Computed properties of Co2Pt2Fe (Imm2)

This crystal was modelled from Co2Pt2Cu (Imm2; itself made from Co by substitution) by replacing Cu by Fe.

Structure relaxed by PBEsol in the program VASP. Also run on that structure: r2SCAN (VASP) and SCAN+rVV10 (VASP). Relaxed separately: the machine-learned potential PET-OMat-S.

Computing times, on virtual CPUs of a shared Intel Xeon server
Method | k-points | One run
PBEsol (VASP) | 14×14×14 | not given
r2SCAN (VASP) | 14×14×14 | not given
SCAN+rVV10 (VASP) | 14×14×14 | not given
PET-OMat-S | n/a | under 1 s on 1 CPU
PBEsol+DMFT (w2dynamics) | 14×14×14 | 12 min on 16 CPUs
One run is the wall time to compute the 5-atom cell from scratch, at fixed geometry with those k-points, plus any analysis of its bands, orbitals and charges, which differs between methods. DMFT's k-points and times are for primitive cells, which can have fewer atoms, and one run covers its bands and all the iterations of its loop.

SCAN+rVV10 is the meta-GGA SCAN with nonlocal correlation for dispersion forces. The density of states is a broadened average over interpolated bands, and can be 20% or more from the value at the Fermi level itself. Bulk Co2Pt2Fe was computed with parallel spins. At its relaxed geometry under PBEsol, one antiparallel start ends about 195 meV per magnetic atom higher, and no other order was tried.

The crystal is orthorhombic (Imm2). Its primitive cell in JSON:
{"lattice_angstrom": [[-2.6488, 0.0, 0.0], [0.0, 3.5555, 0.0], [1.3244, -1.7778, -6.7239]], "species": ["Co", "Co", "Fe", "Pt", "Pt"], "fractional": [[0.3876, 0.3876, 0.7752], [0.8019, 0.8019, 0.6038], [0.2116, 0.2116, 0.4232], [0.9885, 0.9885, 0.977], [0.6104, 0.6104, 0.2207]]}

Formation energy (eV/atom): PBEsol gives −0.062, PET-OMat-S gives −0.087
Spin moment per atom (μB): PBEsol gives 1.37, r2SCAN gives 1.47, SCAN+rVV10 gives 1.47
Volume per atom (Å³): PBEsol gives 12.66, PET-OMat-S gives 13.19
Bulk modulus (GPa): PET-OMat-S gives 174
Density of states at E_F (states/eV per atom): PBEsol gives 0.89, r2SCAN gives 0.70, SCAN+rVV10 gives 0.65

It has no band gap in PBEsol, and the states at the Fermi level are mainly Co d and Pt d. Dynamical mean-field theory (PBEsol+DMFT in w2dynamics; U = 7.3 eV and J = 0.88 eV on Co d; U = 6.6 eV and J = 0.82 eV on Fe d) describes the paramagnet at 600 K. Such results depend on U and J. The paramagnet is a bad metal, in which d electrons of Fe scatter too strongly to form quasiparticles, so it has no mass enhancement. It has unscreened d moments of up to 2.4 μB.

At 0 K, PET-OMat-S finds no imaginary vibration in a supercell of 40 atoms.